Crystal record: Co2Cu2InAl (P-6m2)

This crystal was built from Ni2Cu2InGa (P-6m2; itself made from Ni2In by substitution) by replacing Ni by Co, then replacing Ga by Al.

The geometry is from PBE (GPAW, 650 eV cutoff) under symmetry constraints. Single-point runs followed with AM05 (VASP). Values from the machine-learned potential PET-OMat-S follow a separate relaxation.

Computing times, on virtual CPUs of a shared server
Method | k-points | One run
PBE (GPAW) | 11×11×8 | 2.2 min on 6 CPUs
AM05 (VASP) | 11×11×8 | not given
PET-OMat-S | n/a | under 1 s on 1 CPU
One run is the wall time to compute the 6-atom cell from scratch, at fixed geometry with those k-points, plus any analysis of its bands, orbitals and charges, which differs between methods.

A machine-learned potential finds that this structure, once disturbed, distorts and gains at least 24 meV per atom. The density of states is a broadened average over interpolated bands, and can be 20% or more from the value at the Fermi level itself. The spins were started parallel, and another order may lie lower.

{"space_group": "P-6m2 (No. 187)", "abc_angstrom": [4.248, 4.248, 5.179], "angles": [90, 90, 120], "sites": [["Co", "2g", 0, 0, 0.267], ["Cu", "1f", 0.6667, 0.3333, 0.5], ["Cu", "1c", 0.3333, 0.6667, 0], ["Al", "1d", 0.3333, 0.6667, 0.5], ["In", "1e", 0.6667, 0.3333, 0]]}

Formation energy (eV/atom): PBE gives 0.027, PET-OMat-S gives 0.037
Spin moment per atom (μB): PBE gives 0.32, AM05 gives 0.31
Volume per atom (Å³): PBE gives 13.49, PET-OMat-S gives 13.47
Bulk modulus (GPa): PET-OMat-S gives 125
Density of states at E_F (states/eV per atom): PBE gives 0.52, AM05 gives 0.63

It has no band gap in PBE, and the states at the Fermi level are mainly Co d.

At 0 K, PET-OMat-S finds it unstable, with imaginary vibration at the zone centre (down to 76i cm⁻¹). In PBE it is unstable against its elements.